HfZr4S10 (I4/m)

HfZr4S10 was derived from HfZr4O10 (I4/m; itself made from ZrO2 by substitution) by replacing O by S.

Method
Structure relaxed by PBEsol in the program VASP. Relaxed separately: the machine-learned potential SevenNet-0.

Computing times, on virtual CPUs of a shared server
Method | k-points | One run
PBEsol (VASP) | 7×7×7 | 2.5 min on 12 CPUs
SevenNet-0 | n/a | under 1 s on 1 CPU
One run is the wall time to compute the 15-atom cell from scratch, at fixed geometry with those k-points, plus any analysis of its bands, orbitals and charges, which differs between methods.

A machine-learned potential finds that this structure, once disturbed, distorts and gains at least 145 meV per atom. The density of states is a broadened average over interpolated bands, and can be 20% or more from the value at the Fermi level itself. The formation energy's elemental references include the S8 molecule.

Properties
Property | PBEsol | SevenNet-0
Formation energy (eV/atom) | −1.333 | −1.388
Volume per atom (Å³) | 19.67 | 20.46
Bulk modulus (GPa) | n/a | 129
Density of states within 0.4 eV of E_F (states/eV per atom) | 0.26 | n/a

It has no band gap in PBEsol, and the states at the Fermi level are mainly S p and Zr d.

Stability
At 0 K, SevenNet-0 finds no imaginary vibration at the zone centre.

Structure
The crystal is tetragonal (I4/m). Its primitive cell in POSCAR format:
HfZr4S10
1.0
-4.8857 4.8857 3.0895
4.8857 -4.8857 3.0895
4.8857 4.8857 -3.0895
S Zr Hf
10 4 1
Direct
0.8478 0.5492 0.9012
0.75 0.25 0.5
0.6479 0.9466 0.0988
0.5492 0.6479 0.7014
0.4508 0.3521 0.2986
0.3521 0.0534 0.9012
0.25 0.75 0.5
0.1522 0.4508 0.0988
0.0534 0.1522 0.7014
0.9466 0.8478 0.2986
0.9022 0.7015 0.6037
0.7015 0.0978 0.7993
0.2985 0.9022 0.2007
0.0978 0.2985 0.3963
0.5 0.5 0